Relaxed structures: LaOsGe3

Films of LaOsGe3 with (100) faces were cut to different thicknesses. Each has the bulk's composition, and bare surfaces. The in-plane lattice was held at the bulk's, and all atoms relaxed.

LaOsGe3 (I4mm), relaxed in r2SCAN+D3(BJ):
{"group": "I4mm", "cell": {"a": 4.43, "c": 10.126}, "sites": [["Ge", "2a", 0, 0, 0.4265], ["Ge", "4b", 0, 0.5, 0.2615], ["La", "2a", 0, 0, 0.0007], ["Os", "2a", 0, 0, 0.6599]]}

The (100) surface of LaOsGe3 (I4mm), 4.4 Å film, relaxed in r2SCAN:
10
Lattice="4.4519 0 0 0 10.1772 0 0 0 15.207" pbc="T T F"
Ge 0 2.456 6.307
Ge 0 7.521 6.364
Ge 2.226 0.852 6.622
La 2.226 4.921 6.67
Os 2.226 8.572 6.693
Os 0 3.483 8.514
La 0 10.01 8.537
Ge 0 5.94 8.585
Ge 2.226 2.432 8.843
Ge 2.226 7.544 8.9

The (100) surface of LaOsGe3 (I4mm), 4.4 Å film, relaxed in PBEsol:
10
Lattice="4.414 0 0 0 10.1138 0 0 0 15.207" pbc="T T F"
Ge 0 2.452 6.306
Ge 0 7.449 6.378
Ge 2.207 0.867 6.596
La 2.207 4.882 6.723
Os 2.207 8.52 6.682
Os 0 3.463 8.525
La 0 9.939 8.484
Ge 0 5.924 8.611
Ge 2.207 2.392 8.829
Ge 2.207 7.508 8.901

The (100) surface of LaOsGe3 (I4mm), 4.4 Å film, relaxed in r2SCAN+D3(BJ):
10
Lattice="4.4305 0 0 0 10.123 0 0 0 15.207" pbc="T T F"
Ge 0 2.445 6.309
Ge 0 7.473 6.35
Ge 2.215 0.858 6.62
La 2.215 4.888 6.661
Os 2.215 8.527 6.685
Os 0 3.466 8.522
La 0 9.95 8.546
Ge 0 5.92 8.587
Ge 2.215 2.412 8.857
Ge 2.215 7.506 8.898

The (100) surface of LaOsGe3 (I4mm), 8.8 Å film, relaxed in r2SCAN:
20
Lattice="4.4519 0 0 0 10.1772 0 0 0 19.6211" pbc="T T F"
Ge 0 7.628 6.284
Ge 2.226 0.78 6.432
Ge 0 2.35 6.411
Os 2.226 8.57 6.598
La 2.226 5.086 6.744
Os 0 3.454 8.628
Ge 2.226 2.375 8.653
La 0 10.108 8.658
Ge 0 5.841 8.794
Ge 2.226 7.54 8.768
Ge 2.226 0.752 10.827
Ge 0 2.451 10.853
La 2.226 5.019 10.963
Ge 0 7.464 10.968
Os 2.226 8.542 10.993
La 0 10.174 12.877
Os 0 3.482 13.023
Ge 0 5.869 13.189
Ge 2.226 7.438 13.21
Ge 2.226 2.539 13.337

The (100) surface of LaOsGe3 (I4mm), 8.8 Å film, relaxed in PBEsol:
20
Lattice="4.414 0 0 0 10.1138 0 0 0 19.6211" pbc="T T F"
Ge 2.207 0.788 6.446
Ge 0 2.34 6.411
Ge 0 7.526 6.37
Os 2.207 8.518 6.629
La 2.207 5.043 6.788
Ge 2.207 2.361 8.647
Os 0 3.45 8.619
La 0 10.044 8.666
Ge 0 5.837 8.801
Ge 2.207 7.491 8.794
Ge 2.207 0.78 10.82
Ge 0 2.434 10.827
La 2.207 4.987 10.955
Ge 0 7.417 10.974
Os 2.207 8.507 11.002
La 0 10.1 12.833
Os 0 3.461 12.992
Ge 0 5.845 13.175
Ge 2.207 7.397 13.21
Ge 2.207 2.469 13.251

The (100) surface of LaOsGe3 (I4mm), 8.8 Å film, relaxed in r2SCAN+D3(BJ):
20
Lattice="4.4305 0 0 0 10.123 0 0 0 19.6211" pbc="T T F"
Ge 0 7.566 6.293
Ge 2.215 0.791 6.436
Ge 0 2.346 6.41
Os 2.215 8.527 6.598
La 2.215 5.044 6.735
Os 0 3.439 8.633
Ge 2.215 2.362 8.664
La 0 10.052 8.663
Ge 0 5.82 8.785
Ge 2.215 7.497 8.766
Ge 2.215 0.759 10.836
Ge 0 2.436 10.855
La 2.215 4.991 10.959
Ge 0 7.424 10.957
Os 2.215 8.5 10.988
La 0 10.105 12.886
Os 0 3.466 13.023
Ge 0 5.852 13.185
Ge 2.215 7.408 13.211
Ge 2.215 2.505 13.329

The (100) surface of LaOsGe3 (I4mm), 13.2 Å film, relaxed in r2SCAN:
30
Lattice="4.4519 0 0 0 10.1772 0 0 0 24.0351" pbc="T T F"
Ge 0 7.605 6.287
Ge 2.226 0.832 6.436
Ge 0 2.414 6.403
Os 2.226 8.61 6.563
La 2.226 5.078 6.676
Ge 2.226 2.394 8.669
Os 0 3.455 8.666
Ge 0 5.844 8.693
Ge 2.226 7.541 8.699
La 0 10.134 8.668
Ge 2.226 0.69 10.885
Ge 0 2.39 10.869
La 2.226 5.072 10.942
Ge 0 7.492 10.921
Os 2.226 8.501 10.942
Ge 2.226 2.403 13.114
Os 0 3.412 13.093
La 0 10.161 13.093
Ge 0 5.779 13.15
Ge 2.226 7.479 13.166
Ge 2.226 0.756 15.342
Ge 0 2.452 15.336
La 2.226 5.045 15.367
Ge 0 7.483 15.366
Os 2.226 8.544 15.369
La 0 10.167 17.359
Os 0 3.521 17.472
Ge 0 5.92 17.599
Ge 2.226 7.502 17.632
Ge 2.226 2.517 17.748

The (100) surface of LaOsGe3 (I4mm), 13.2 Å film, relaxed in PBEsol:
30
Lattice="4.414 0 0 0 10.1138 0 0 0 24.0351" pbc="T T F"
Ge 0 2.403 6.433
Ge 0 7.523 6.362
Ge 2.207 0.836 6.463
Os 2.207 8.555 6.6
La 2.207 5.024 6.746
Ge 2.207 2.37 8.694
Os 0 3.447 8.687
Ge 0 5.837 8.727
Ge 2.207 7.487 8.732
La 0 10.066 8.693
Ge 2.207 0.711 10.888
Ge 0 2.371 10.874
Ge 0 7.439 10.936
La 2.207 5.036 10.953
Os 2.207 8.462 10.956
Ge 2.207 2.382 13.099
Os 0 3.405 13.079
Ge 0 5.768 13.147
La 0 10.093 13.082
Ge 2.207 7.428 13.161
Ge 2.207 0.78 15.309
Ge 0 2.431 15.303
La 2.207 5.009 15.342
Ge 0 7.427 15.341
Os 2.207 8.504 15.348
La 0 10.081 17.289
Os 0 3.498 17.435
Ge 0 5.893 17.572
Ge 2.207 7.46 17.602
Ge 2.207 2.466 17.673

The (100) surface of LaOsGe3 (I4mm), 13.2 Å film, relaxed in r2SCAN+D3(BJ):
30
Lattice="4.4305 0 0 0 10.123 0 0 0 24.0351" pbc="T T F"
Ge 0 7.551 6.299
Ge 2.215 0.838 6.448
Ge 0 2.403 6.415
Os 2.215 8.564 6.57
La 2.215 5.033 6.685
Ge 2.215 2.378 8.69
Os 0 3.443 8.679
Ge 0 5.828 8.704
Ge 2.215 7.499 8.707
La 0 10.077 8.681
Ge 2.215 0.699 10.89
Ge 0 2.378 10.876
La 2.215 5.038 10.947
Ge 0 7.447 10.923
Os 2.215 8.461 10.943
Ge 2.215 2.386 13.112
Os 0 3.4 13.092
Ge 0 5.761 13.145
La 0 10.1 13.088
Ge 2.215 7.439 13.159
Ge 2.215 0.766 15.331
Ge 0 2.437 15.329
Ge 0 7.44 15.345
La 2.215 5.016 15.354
Os 2.215 8.505 15.357
La 0 10.094 17.35
Os 0 3.502 17.465
Ge 0 5.899 17.587
Ge 2.215 7.465 17.62
Ge 2.215 2.489 17.736

The (100) surface of LaOsGe3 (I4mm), 17.7 Å film, relaxed in r2SCAN:
40
Lattice="4.4519 0 0 0 10.1772 0 0 0 28.4492" pbc="T T F"
Ge 0 7.61 6.265
Ge 2.226 0.831 6.413
Ge 0 2.414 6.39
Os 2.226 8.611 6.542
La 2.226 5.082 6.659
Ge 2.226 2.4 8.648
Os 0 3.464 8.651
Ge 0 5.855 8.673
Ge 2.226 7.553 8.681
La 0 10.139 8.652
Ge 2.226 0.706 10.863
Ge 0 2.42 10.864
La 2.226 5.07 10.907
Ge 0 7.498 10.897
Os 2.226 8.518 10.918
Ge 2.226 2.415 13.111
Os 0 3.43 13.099
Ge 0 5.799 13.114
Ge 2.226 7.48 13.132
La 0 10.167 13.091
Ge 2.226 0.71 15.335
Ge 0 2.392 15.317
Ge 0 7.504 15.339
La 2.226 5.078 15.358
Os 2.226 8.519 15.35
Os 0 3.429 17.531
La 0 10.159 17.542
Ge 2.226 2.409 17.552
Ge 0 5.795 17.586
Ge 2.226 7.509 17.585
Ge 2.226 0.766 19.776
Ge 0 2.464 19.768
La 2.226 5.05 19.797
Ge 0 7.488 19.801
Os 2.226 8.553 19.799
La 0 10.171 21.791
Os 0 3.522 21.907
Ge 0 5.92 22.036
Ge 2.226 7.503 22.059
Ge 2.226 2.521 22.184

The (100) surface of LaOsGe3 (I4mm), 17.7 Å film, relaxed in PBEsol:
40
Lattice="4.414 0 0 0 10.1138 0 0 0 28.4492" pbc="T T F"
Ge 0 2.405 6.439
Ge 0 7.526 6.36
Ge 2.207 0.836 6.462
Os 2.207 8.556 6.598
La 2.207 5.028 6.745
Ge 2.207 2.376 8.692
Os 0 3.455 8.691
Ge 0 5.846 8.722
Ge 2.207 7.499 8.733
La 0 10.07 8.695
Ge 2.207 0.727 10.888
Ge 0 2.401 10.889
La 2.207 5.034 10.934
Ge 0 7.446 10.928
Os 2.207 8.478 10.951
Ge 2.207 2.389 13.115
Os 0 3.418 13.108
Ge 0 5.782 13.125
Ge 2.207 7.426 13.143
La 0 10.095 13.099
Ge 2.207 0.725 15.324
Ge 0 2.369 15.306
La 2.207 5.038 15.35
Ge 0 7.446 15.334
Os 2.207 8.475 15.342
Ge 2.207 2.389 17.522
Os 0 3.421 17.498
La 0 10.091 17.515
Ge 0 5.784 17.562
Ge 2.207 7.458 17.56
Ge 2.207 0.789 19.727
Ge 0 2.442 19.717
La 2.207 5.013 19.754
Ge 0 7.433 19.757
Os 2.207 8.512 19.759
La 0 10.085 21.704
Os 0 3.499 21.851
Ge 0 5.893 21.987
Ge 2.207 7.461 22.01
Ge 2.207 2.469 22.089

The (100) surface of LaOsGe3 (I4mm), 17.7 Å film, relaxed in r2SCAN+D3(BJ):
40
Lattice="4.4305 0 0 0 10.123 0 0 0 28.4492" pbc="T T F"
Ge 0 7.555 6.288
Ge 2.215 0.838 6.437
Ge 0 2.406 6.41
Os 2.215 8.565 6.559
La 2.215 5.037 6.675
Ge 2.215 2.384 8.678
Os 0 3.452 8.672
Ge 0 5.837 8.692
Ge 2.215 7.51 8.698
La 0 10.082 8.674
Ge 2.215 0.715 10.88
Ge 0 2.405 10.88
La 2.215 5.038 10.92
Ge 0 7.453 10.91
Os 2.215 8.478 10.929
Ge 2.215 2.396 13.117
Os 0 3.417 13.105
Ge 0 5.78 13.12
Ge 2.215 7.438 13.135
La 0 10.105 13.097
Ge 2.215 0.719 15.33
Ge 0 2.377 15.314
Ge 0 7.458 15.332
Os 2.215 8.478 15.344
La 2.215 5.044 15.353
Ge 2.215 2.392 17.54
Os 0 3.416 17.52
La 0 10.099 17.529
Ge 0 5.776 17.569
Ge 2.215 7.467 17.57
Ge 2.215 0.776 19.758
Ge 0 2.448 19.751
La 2.215 5.021 19.775
Ge 0 7.446 19.771
Os 2.215 8.513 19.777
La 0 10.098 21.774
Os 0 3.504 21.89
Ge 0 5.9 22.012
Ge 2.215 7.467 22.04
Ge 2.215 2.493 22.161
